Relaxed structures: Ga2AsSb

In Ga2AsSb, every Sb atom was replaced by N or Bi. Each began in the structure of Ga2AsSb, and the atoms and the lattice relaxed within its symmetry.

Ga2AsSb (R3m), relaxed in PBE (VASP):
{"group": "R3m", "cell": {"a": 4.238, "c": 20.77}, "sites": [["As", "3a", 0, 0, 0.6248], ["Ga", "3a", 0, 0, 0.5049], ["Ga", "3a", 0, 0, 0.9953], ["Sb", "3a", 0, 0, 0.1249]]}

Ga2AsSb (R3m), relaxed in SCAN (GPAW):
{"group": "R3m", "cell": {"a": 4.168, "c": 20.44}, "sites": [["As", "3a", 0, 0, 0.3751], ["Ga", "3a", 0, 0, 0.0044], ["Ga", "3a", 0, 0, 0.4953], ["Sb", "3a", 0, 0, 0.8752]]}

Ga2AsN (R3m), relaxed in PBE (VASP):
{"group": "R3m", "cell": {"a": 3.637, "c": 18.264}, "sites": [["As", "3a", 0, 0, 0.6229], ["Ga", "3a", 0, 0, 0.0164], ["Ga", "3a", 0, 0, 0.4867], ["N", "3a", 0, 0, 0.1241]]}

Ga2AsBi (R3m), relaxed in PBE (VASP):
{"group": "R3m", "cell": {"a": 4.31, "c": 21.291}, "sites": [["As", "3a", 0, 0, 0.3751], ["Bi", "3a", 0, 0, 0.8759], ["Ga", "3a", 0, 0, 0.007], ["Ga", "3a", 0, 0, 0.4921]]}

Ga2AsBi (R3m), relaxed in SCAN (GPAW):
{"group": "R3m", "cell": {"a": 4.232, "c": 20.879}, "sites": [["As", "3a", 0, 0, 0.375], ["Bi", "3a", 0, 0, 0.8759], ["Ga", "3a", 0, 0, 0.0064], ["Ga", "3a", 0, 0, 0.4928]]}

Ga2AsBi (R3m), held on the lattice of Ga2AsSb, relaxed in PBE (VASP):
{"group": "R3m", "cell": {"a": 4.238, "c": 20.77}, "sites": [["As", "3a", 0, 0, 0.3744], ["Bi", "3a", 0, 0, 0.8761], ["Ga", "3a", 0, 0, 0.0073], ["Ga", "3a", 0, 0, 0.4922]]}
